Relaxed structures: AlB2N3

In AlB2N3, every N atom was replaced by P, As or Sb. Each began in the structure of AlB2N3, and the atoms and the lattice relaxed within its symmetry.

AlB2N3 (P3m1), relaxed in rVV10:
{"group": "P3m1", "cell": {"a": 2.631, "c": 18.119}, "sites": [["Al", "1a", 0, 0, 0.9432], ["Al", "1b", "1/3", "2/3", 0.8066], ["B", "1a", 0, 0, 0.3342], ["B", "1a", 0, 0, 0.6967], ["B", "1b", "1/3", "2/3", 0.1497], ["B", "1b", "1/3", "2/3", 0.5143], ["N", "1b", "1/3", "2/3", 0.0009], ["N", "1b", "1/3", "2/3", 0.335], ["N", "1b", "1/3", "2/3", 0.6894], ["N", "1c", "2/3", "1/3", 0.1525], ["N", "1c", "2/3", "1/3", 0.5151], ["N", "1c", "2/3", "1/3", 0.8626]]}

AlB2P3 (P3m1), relaxed in rVV10:
{"group": "P3m1", "cell": {"a": 3.243, "c": 20.379}, "sites": [["Al", "1a", 0, 0, 0.9269], ["Al", "1b", "1/3", "2/3", 0.7674], ["B", "1a", 0, 0, 0.3576], ["B", "1a", 0, 0, 0.6821], ["B", "1b", "1/3", "2/3", 0.1766], ["B", "1b", "1/3", "2/3", 0.5451], ["P", "1b", "1/3", "2/3", 0.0035], ["P", "1b", "1/3", "2/3", 0.3572], ["P", "1b", "1/3", "2/3", 0.6462], ["P", "1c", "2/3", "1/3", 0.1764], ["P", "1c", "2/3", "1/3", 0.5189], ["P", "1c", "2/3", "1/3", 0.8422]]}

AlB2As3 (P3m1), relaxed in rVV10:
{"group": "P3m1", "cell": {"a": 3.409, "c": 21.344}, "sites": [["Al", "1a", 0, 0, 0.9297], ["Al", "1b", "1/3", "2/3", 0.7646], ["As", "1b", "1/3", "2/3", 0.0068], ["As", "1b", "1/3", "2/3", 0.3539], ["As", "1b", "1/3", "2/3", 0.6461], ["As", "1c", "2/3", "1/3", 0.1761], ["As", "1c", "2/3", "1/3", 0.5146], ["As", "1c", "2/3", "1/3", 0.8435], ["B", "1a", 0, 0, 0.3552], ["B", "1a", 0, 0, 0.6875], ["B", "1b", "1/3", "2/3", 0.1788], ["B", "1b", "1/3", "2/3", 0.5433]]}

AlB2Sb3 (P3m1), unstable to distortion according to a learned potential, relaxed in rVV10:
{"group": "P3m1", "cell": {"a": 3.728, "c": 20.654}, "sites": [["Al", "1a", 0, 0, 0.962], ["Al", "1b", "1/3", "2/3", 0.7754], ["B", "1a", 0, 0, 0.3191], ["B", "1a", 0, 0, 0.7114], ["B", "1b", "1/3", "2/3", 0.1537], ["B", "1b", "1/3", "2/3", 0.4639], ["Sb", "1b", "1/3", "2/3", 0.0449], ["Sb", "1b", "1/3", "2/3", 0.3515], ["Sb", "1b", "1/3", "2/3", 0.6492], ["Sb", "1c", "2/3", "1/3", 0.195], ["Sb", "1c", "2/3", "1/3", 0.5028], ["Sb", "1c", "2/3", "1/3", 0.8711]]}
